Hexagonal KPbP from first principles

The starting structure is a calculated one, made by putting other elements into a structure from the Materials Project or the Crystallography Open Database and relaxing it with the learned potential PET-OMat.

How was it computed?
We optimised the atoms and lattice with plane-wave r2SCAN in our DFT code, keeping the symmetry. For comparison we relaxed it with PBEsol (our DFT code), the machine-learned potential SevenNet-0 and the hybrid HSE06 (our DFT code).

Computing times, on virtual CPUs of a shared AMD EPYC server
Method | k-points | One run
r2SCAN (our DFT code) | 7×7×2 | 32 s on 1 CPU
r2SCAN (VASP) | 7×7×2 | not given
PBEsol (our DFT code) | 7×7×2 | 20 s on 1 CPU
MS-PBEl (VASP) | 7×7×2 | not given
mBJ (VASP) | 7×7×2 | not given
SCAN (GPAW) | 7×7×2 | not given
HISS (our DFT code) | 3×3×1 | 28 s on 1 CPU
HSE06 (our DFT code) | 3×3×1 | 25 s on 1 CPU
HSE06 (VASP) | 3×3×1 | not given
SevenNet-0 | n/a | under 1 s on 1 CPU
One run is the wall time to compute the 6-atom cell from scratch, at fixed geometry with those k-points, plus any analysis of its bands, orbitals and charges, which differs between methods. Semilocal runs correct the energies, forces and stresses of HISS (our DFT code), HSE06 (our DFT code) and HSE06 (VASP) for a coarse k-mesh, and a single run's time leaves them out.

The formation energy's elemental references include orthorhombic P.

Where are the atoms?
The crystal is hexagonal (P63mc). Its primitive cell in POSCAR format:
KPbP
1.0
4.1661 0 0
-2.083 3.6079 0
0 0 12.5307
P K Pb
2 2 2
Direct
0.3333 0.6667 0.3368
0.6667 0.3333 0.8368
0.3333 0.6667 0.0025
0.6667 0.3333 0.5025
0 0 0.2319
0 0 0.7319

What does the calculation predict?
Property | Method and value
Formation energy (eV/atom) | r2SCAN gives −0.413, PBEsol gives −0.272, SevenNet-0 gives −0.237, HSE06 gives −0.315
Bulk modulus (GPa) | PBEsol gives 25, SevenNet-0 gives 17
Shear modulus (GPa) | PBEsol gives 15, SevenNet-0 gives 9

What is known of its stability?
At 0 K, PBEsol finds no imaginary vibration at the zone centre.